Relaxed structures: In2BSb3

Films of In2BSb3 with (100) faces were cut to different thicknesses. Each has the bulk's composition, and bare surfaces. Indices refer to the conventional cell of the ordered crystal (Imm2). The in-plane lattice was held at the bulk's, and all atoms relaxed.

In2BSb3 (Imm2), relaxed in PBEsol (VASP):
{"group": "Imm2", "cell": {"a": 4.224, "b": 12.853, "c": 6.211}, "sites": [["B", "2b", 0, 0.5, 0.0048], ["In", "4d", 0, 0.1605, 0.0034], ["Sb", "2a", 0, 0, 0.3124], ["Sb", "4d", 0, 0.3545, 0.213]]}

The (100) surface of In2BSb3 (Imm2), 4.2 Å film, relaxed in PBEsol (VASP):
12
Lattice="12.8529 0 0 0 6.2115 0 0 0 15.1091" pbc="T T F"
Sb 1.819 2.024 6.166
Sb 11.034 2.024 6.166
Sb 6.426 1.35 6.433
B 0 2.878 7.141
In 4.232 2.85 7.36
In 8.621 2.85 7.36
In 2.194 5.956 7.749
In 10.658 5.956 7.749
B 6.426 5.984 7.968
Sb 0 4.456 8.676
Sb 4.607 5.129 8.943
Sb 8.246 5.129 8.943

The (100) surface of In2BSb3 (Imm2), 6.3 Å film, relaxed in PBEsol (VASP):
18
Lattice="12.8529 0 0 0 6.2115 0 0 0 17.2182" pbc="T T F"
Sb 1.743 1.78 6.156
Sb 11.11 1.78 6.156
Sb 6.426 1.069 6.458
In 4.254 2.852 6.867
In 8.599 2.852 6.867
B 0 2.878 7.029
B 6.426 0.207 8.609
In 2.069 0.314 8.609
In 10.784 0.314 8.609
Sb 0 4.49 8.609
Sb 4.536 5.089 8.609
Sb 8.317 5.089 8.609
B 0 2.878 10.189
In 4.254 2.852 10.351
In 8.599 2.852 10.351
Sb 6.426 1.069 10.76
Sb 1.743 1.78 11.062
Sb 11.11 1.78 11.062

The (100) surface of In2BSb3 (Imm2), 8.4 Å film, relaxed in PBEsol (VASP):
24
Lattice="12.8529 0 0 0 6.2115 0 0 0 19.3274" pbc="T T F"
Sb 1.727 1.807 6.15
Sb 11.126 1.807 6.15
Sb 6.426 1.046 6.495
In 4.251 2.769 6.981
In 8.602 2.769 6.981
B 0 2.83 7.132
In 2.07 0.175 8.476
In 10.783 0.175 8.476
B 6.426 0.109 8.597
Sb 4.55 5.027 8.607
Sb 8.303 5.027 8.607
Sb 0 4.41 8.733
Sb 6.426 1.304 10.594
Sb 1.877 1.921 10.721
Sb 10.976 1.921 10.721
B 0 3.215 10.73
In 4.357 3.28 10.851
In 8.496 3.28 10.851
B 6.426 5.936 12.196
In 2.175 5.875 12.346
In 10.678 5.875 12.346
Sb 0 4.152 12.832
Sb 4.699 4.913 13.177
Sb 8.154 4.913 13.177
